Relaxed structures: Sr2AuAsO6

In Sr2AuAsO6, a fraction x of the Sr atoms was replaced by Ca. Every composition used one cell of 10 atoms with 2 of these sites, and the atoms and the lattice relaxed.

Sr2AuAsO6 (C2/m), relaxed in PBEsol (GPAW):
{"group": "C2/m", "cell": {"a": 10.607, "b": 5.303, "c": 5.07, "beta": 111.4}, "sites": [["As", "2a", 0, 0, 0], ["Au", "2d", 0, 0.5, 0.5], ["O", "4i", 0.1688, 0, 0.2608], ["O", "8j", 0.072, 0.2487, 0.8202], ["Sr", "4i", 0.2352, 0.5, 0.2197]]}

SrCaAuAsO6 (Cm), relaxed in PBEsol (GPAW):
{"group": "Cm", "cell": {"a": 10.455, "b": 5.265, "c": 5.017, "beta": 112.1}, "sites": [["As", "2a", 0.0011, 0, 0.0012], ["Au", "2a", 0, 0.5, 0.4988], ["Ca", "2a", 0.2603, 0, 0.783], ["O", "2a", 0.1693, 0, 0.2844], ["O", "2a", 0.3299, 0.5, 0.7347], ["O", "4b", 0.0777, 0.2428, 0.8203], ["O", "4b", 0.4242, 0.2449, 0.1677], ["Sr", "2a", 0.2356, 0.5, 0.2219]]}

SrCaAuAsO6 (Cm), relaxed in r2SCAN (VASP):
{"group": "Cm", "cell": {"a": 10.455, "b": 5.253, "c": 5.001, "beta": 111.82}, "sites": [["As", "2a", 0.001, 0, 0.0009], ["Au", "2a", 0.4999, 0, 0.4989], ["Ca", "2a", 0.2613, 0, 0.7842], ["O", "2a", 0.1677, 0, 0.28], ["O", "2a", 0.3316, 0.5, 0.7378], ["O", "4b", 0.0749, 0.2427, 0.817], ["O", "4b", 0.4269, 0.2454, 0.1715], ["Sr", "2a", 0.2349, 0.5, 0.2211]]}

Ca2AuAsO6 (C2/m), relaxed in PBEsol (GPAW):
{"group": "C2/m", "cell": {"a": 10.323, "b": 5.206, "c": 4.947, "beta": 112.41}, "sites": [["As", "2a", 0, 0, 0], ["Au", "2d", 0, 0.5, 0.5], ["Ca", "4i", 0.2391, 0.5, 0.2183], ["O", "4i", 0.1693, 0, 0.2895], ["O", "8j", 0.0821, 0.2496, 0.833]]}

Ca2AuAsO6 (C2/m), relaxed in r2SCAN (VASP):
{"group": "C2/m", "cell": {"a": 10.317, "b": 5.192, "c": 4.929, "beta": 112.06}, "sites": [["As", "2a", 0, 0, 0], ["Au", "2d", 0, 0.5, 0.5], ["Ca", "4i", 0.2381, 0.5, 0.2175], ["O", "4i", 0.1677, 0, 0.2856], ["O", "8j", 0.0795, 0.2493, 0.8293]]}
